Crystal record: PbCd2SSe2 (Imm2)

This crystal was modelled from BeCd2SSe2 (Imm2; itself made from CdSe by substitution) by replacing Be by Pb.

We optimised the atoms and lattice with plane-wave PBE in VASP, keeping the symmetry. We then ran the hybrid PBE0@PBE (GPAW) on the result. For comparison we relaxed it with the machine-learned potential PET-OMat-S.

Computing times, on virtual CPUs of a shared server
Method | k-points | One run
PBE (VASP) | 6×6×6 | not given
GLLB-SC (GPAW) | 6×6×6 | 2.7 min on 2 CPUs
PBE0@PBE (GPAW) | 4×4×4 | 5.4 min on 4 CPUs
PET-OMat-S | n/a | under 1 s on 1 CPU
One run is the wall time to compute the 6-atom cell from scratch, at fixed geometry with those k-points, plus any analysis of its bands, orbitals and charges, which differs between methods.

Spin-orbit coupling is left out of the properties listed below, though the crystal holds Pb. The formation energy's elemental references include the S8 molecule. In PBE, the conduction edge lies off the points of symmetry and was only roughly located, which at times puts the electron mass 10% or more off.

The crystal is orthorhombic (Imm2). Its primitive cell in JSON:
{"lattice_angstrom": [[-4.4535, 0.0, 0.0], [0.0, 0.0, -6.3916], [2.2268, -6.7221, -3.1958]], "species": ["Pb", "S", "Se", "Se", "Cd", "Cd"], "fractional": [[0.5, 0.485, 0.0], [0.0, 0.2095, 0.0], [0.6776, 0.593, 0.3552], [0.3224, 0.9482, 0.6448], [0.1666, 0.8406, 0.3332], [0.8334, 0.1738, 0.6668]]}

Cd has 1 S at 2.59 and 3 Se at 2.69 to 2.70 Å; Pb has 2 S at 2.84 and 2 Se at 3.01 Å.

At 0 K, PET-OMat-S finds it unstable against strain.

Band gap (eV): PBE gives 1.55, PBE0@PBE gives 2.90
Formation energy (eV/atom): PBE gives −0.527, PET-OMat-S gives −0.533
Volume per atom (Å³): PBE gives 31.89, PET-OMat-S gives 31.91
Harmonic-mean electron mass (m_e): PBE gives 0.382

In PBE the gap is indirect; the valence edge is mainly Se p and S p.